Relaxed structures: Hf2ZrTiO8

Hydrostatic pressure was applied to Hf2ZrTiO8. The atoms and the lattice relaxed at each pressure.

Hf2ZrTiO8 (P-4m2), at 1.5 GPa, relaxed in PBE (VASP):
{"group": "P-4m2", "cell": {"a": 3.548, "c": 10.429}, "sites": [["Hf", "2e", 0, 0, 0.2457], ["O", "2g", 0, 0.5, 0.0863], ["O", "2g", 0, 0.5, 0.3424], ["O", "2g", 0, 0.5, 0.5988], ["O", "2g", 0, 0.5, 0.8492], ["Ti", "1b", 0.5, 0.5, 0], ["Zr", "1c", 0.5, 0.5, 0.5]]}

Hf2ZrTiO8 (P-4m2), at 3 GPa, relaxed in PBE (VASP):
{"group": "P-4m2", "cell": {"a": 3.541, "c": 10.381}, "sites": [["Hf", "2e", 0, 0, 0.2457], ["O", "2g", 0, 0.5, 0.0872], ["O", "2g", 0, 0.5, 0.3432], ["O", "2g", 0, 0.5, 0.5997], ["O", "2g", 0, 0.5, 0.8501], ["Ti", "1b", 0.5, 0.5, 0], ["Zr", "1c", 0.5, 0.5, 0.5]]}

Hf2ZrTiO8 (P-4m2), at 6 GPa, relaxed in PBE (VASP):
{"group": "P-4m2", "cell": {"a": 3.528, "c": 10.296}, "sites": [["Hf", "2e", 0, 0, 0.2455], ["O", "2g", 0, 0.5, 0.0888], ["O", "2g", 0, 0.5, 0.3448], ["O", "2g", 0, 0.5, 0.6013], ["O", "2g", 0, 0.5, 0.8519], ["Ti", "1b", 0.5, 0.5, 0], ["Zr", "1c", 0.5, 0.5, 0.5]]}
